Relaxed structures: In4GaAs4Sb

One point defect at a time was put into In4GaAs4Sb: As vacancy (site 3 of 4); Ga-on-In antisite (site 1 of 4); As-on-In antisite (site 2 of 4). The perfect cell has 30 atoms. Its lattice was held, and the atoms relaxed.

In4GaAs4Sb (Cm), relaxed in PBEsol (VASP):
{"group": "Cm", "cell": {"a": 7.471, "b": 4.314, "c": 17.763, "beta": 98.06}, "sites": [["As", "2a", 0.0005, 0, 0.0017], ["As", "2a", 0.1007, 0.5, 0.802], ["As", "2a", 0.2007, 0, 0.6023], ["As", "2a", 0.3011, 0.5, 0.4026], ["Ga", "2a", 0.0468, 0, 0.1409], ["In", "2a", 0.1505, 0.5, 0.9516], ["In", "2a", 0.2508, 0, 0.7521], ["In", "2a", 0.3508, 0.5, 0.5525], ["In", "2a", 0.451, 0, 0.3525], ["Sb", "2a", 0.3972, 0, 0.1919]]}

A neutral As vacancy (site 3 of 4) in In4GaAs4Sb (Cm), 30-atom cell, spin-polarized, relaxed in PBEsol (VASP):
29
Lattice="0 -7.4714 0 -6.4705 -3.7357 0 2.1568 -1.2452 -17.5873" pbc="T T T"
As 2.102 -8.685 -17.58
Ga -2.162 -8.716 -15.119
Ga -4.333 -4.97 -15.092
Ga -0.003 -4.976 -15.119
Sb -4.32 -9.947 -14.182
Sb -2.154 -6.228 -14.2
Sb -0.016 -2.493 -14.182
In -4.324 -9.992 -11.315
In -2.093 -6.263 -11.325
In 0.021 -2.466 -11.315
As -4.285 -7.456 -10.443
As -2.156 -3.768 -10.443
As 0.059 -7.505 -10.281
In -4.223 -7.327 -7.77
In -2.237 -3.886 -7.77
In 0.359 -7.679 -7.545
As -2.099 -8.764 -7.006
As 0.07 -5.007 -7.006
In -4.428 -4.915 -4.822
In -2.227 -8.689 -4.378
In -0.059 -4.934 -4.378
As -4.381 -9.996 -3.569
As -2.303 -6.142 -3.632
As -0.004 -2.415 -3.569
In -2.226 -6.187 -0.95
In -4.342 -9.998 -0.908
In 0.017 -2.448 -0.908
As -4.334 -7.489 -0.011
As -2.152 -3.71 -0.011

A neutral Ga-on-In antisite (site 1 of 4) in In4GaAs4Sb (Cm), 30-atom cell, relaxed in PBEsol (VASP):
30
Lattice="0 -7.4714 0 -6.4705 -3.7357 0 2.1568 -1.2452 -17.5873" pbc="T T T"
Ga -2.135 -8.702 -15.153
Ga -4.337 -4.968 -15.154
Ga -0.002 -5.007 -15.153
Sb -4.299 -9.952 -14.241
Sb -2.174 -6.216 -14.235
Sb -0.001 -2.508 -14.241
In -4.305 -9.959 -11.405
In -2.161 -6.224 -11.395
In 0.002 -2.499 -11.405
As -4.315 -7.474 -10.499
As 0.005 -7.475 -10.519
As -2.155 -3.733 -10.499
In -4.319 -7.475 -7.852
In 0.005 -7.474 -7.868
In -2.157 -3.729 -7.852
As -2.155 -8.704 -6.967
As -4.307 -4.985 -6.967
As -0.01 -4.989 -6.967
In -2.154 -8.69 -4.321
In -4.293 -4.993 -4.321
In -0.022 -4.996 -4.321
As -4.311 -9.961 -3.48
As 0.001 -2.493 -3.48
As -2.158 -6.226 -3.33
In -4.314 -9.961 -0.849
Ga -2.158 -6.226 -0.84
In -0.001 -2.49 -0.849
As -4.216 -7.413 -0.025
As -0.1 -7.414 -0.025
As -2.159 -3.85 -0.025

A neutral As-on-In antisite (site 2 of 4) in In4GaAs4Sb (Cm), 30-atom cell, relaxed in PBEsol (VASP):
30
Lattice="0 -7.4714 0 -6.4705 -3.7357 0 2.1568 -1.2452 -17.5873" pbc="T T T"
As -2.155 -8.732 -17.564
As -4.315 -4.98 -17.554
As 0.014 -4.975 -17.564
Ga -2.159 -8.717 -15.107
Ga -4.315 -4.98 -15.099
Ga -0.001 -4.979 -15.107
Sb -4.317 -9.957 -14.215
Sb -2.157 -6.226 -14.216
Sb -0.005 -2.49 -14.215
In -4.307 -9.959 -11.39
In -2.148 -6.231 -11.391
In 0.001 -2.497 -11.39
As -4.31 -7.468 -10.503
As 0.012 -7.478 -10.507
As -2.158 -3.741 -10.503
In -4.317 -7.467 -7.867
In -0.003 -7.47 -7.87
In -2.162 -3.735 -7.867
As -2.162 -8.714 -7.005
As -0.005 -4.978 -7.005
As -4.322 -4.976 -6.948
In -2.16 -8.709 -4.377
As -4.314 -4.981 -4.351
In -0.008 -4.982 -4.377
As -4.317 -9.98 -3.496
As -2.174 -6.216 -3.482
As 0.014 -2.479 -3.496
In -4.31 -9.981 -0.849
In -2.162 -6.223 -0.835
In 0.018 -2.484 -0.849
